Relaxed structures: LaPt2

In LaPt2, every La atom was replaced by Ca, Sr or Y. Each began in the structure of LaPt2, and the atoms and the lattice relaxed within its symmetry.

CaPt2 (Fd-3m), relaxed in PBEsol (our DFT code):
{"group": "Fd-3m", "origin": 2, "cell": {"a": 7.604}, "sites": [["Ca", "8b", 0.125, 0.125, 0.625], ["Pt", "16c", 0, 0, 0]]}

YPt2 (Fd-3m), held on the lattice of LaPt2, relaxed in PBEsol (our DFT code):
{"group": "Fd-3m", "origin": 2, "cell": {"a": 7.748}, "sites": [["Pt", "16c", 0, 0, 0], ["Y", "8b", 0.125, 0.125, 0.625]]}

YPt2 (Fd-3m), held on the lattice of LaPt2, relaxed in r2SCAN (our DFT code):
{"group": "Fd-3m", "origin": 2, "cell": {"a": 7.824}, "sites": [["Pt", "16c", 0, 0, 0], ["Y", "8b", 0.125, 0.125, 0.625]]}

YPt2 (Fd-3m), held on the lattice of LaPt2, relaxed in PBE (SIESTA):
{"group": "Fd-3m", "origin": 2, "cell": {"a": 7.85}, "sites": [["Pt", "16c", 0, 0, 0], ["Y", "8b", 0.125, 0.125, 0.625]]}
